Relaxed structures: GaAlAsSb

Films of GaAlAsSb with (11-20) faces were cut to different thicknesses. Each has the bulk's composition, and bare surfaces. Indices refer to the conventional cell of the ordered crystal (P3m1). The in-plane lattice was held at the bulk's, and all atoms relaxed.

GaAlAsSb (P3m1), relaxed in PBEsol (VASP):
{"group": "P3m1", "cell": {"a": 4.158, "c": 6.863}, "sites": [["Al", "1b", "1/3", "2/3", 0.9843], ["As", "1c", "2/3", "1/3", 0.8764], ["Ga", "1c", "2/3", "1/3", 0.5171], ["Sb", "1b", "1/3", "2/3", 0.3743]]}

The (11-20) surface of GaAlAsSb (P3m1), 4.2 Å film, relaxed in PBEsol (VASP):
8
Lattice="6.8634 0 0 0 7.2013 0 0 0 15.0789" pbc="T T F"
Sb 4.402 1.116 6.107
As 0.996 6.102 6.393
Al 6.79 0.908 7.227
Ga 3.242 6.277 7.258
Ga 3.242 2.676 7.821
Al 6.79 4.509 7.852
As 0.996 2.501 8.686
Sb 4.402 4.717 8.972

The (11-20) surface of GaAlAsSb (P3m1), 6.2 Å film, relaxed in PBEsol (VASP):
12
Lattice="6.8634 0 0 0 7.2013 0 0 0 17.1578" pbc="T T F"
Sb 4.308 1.404 6.154
As 0.889 5.895 6.382
Ga 3.201 6.368 6.891
Al 6.757 0.818 6.999
Ga 3.469 2.192 8.579
As 0.963 2.42 8.579
Sb 4.406 4.725 8.579
Al 0.274 4.903 8.579
Al 6.757 0.818 10.159
Ga 3.201 6.368 10.267
As 0.889 5.895 10.775
Sb 4.308 1.404 11.003

The (11-20) surface of GaAlAsSb (P3m1), 8.3 Å film, relaxed in PBEsol (VASP):
16
Lattice="6.8634 0 0 0 7.2013 0 0 0 19.2367" pbc="T T F"
Sb 4.302 1.352 6.059
As 0.879 5.943 6.466
Ga 3.183 6.411 7.001
Al 6.675 0.817 7.114
Ga 3.42 2.276 8.391
As 0.94 2.422 8.585
Sb 4.374 4.743 8.633
Al 0.221 4.841 8.561
Sb 4.374 1.142 10.604
Al 0.221 1.24 10.676
As 0.94 6.023 10.651
Ga 3.42 5.877 10.845
Al 6.675 4.418 12.123
Ga 3.183 2.81 12.236
As 0.879 2.342 12.771
Sb 4.302 4.953 13.178
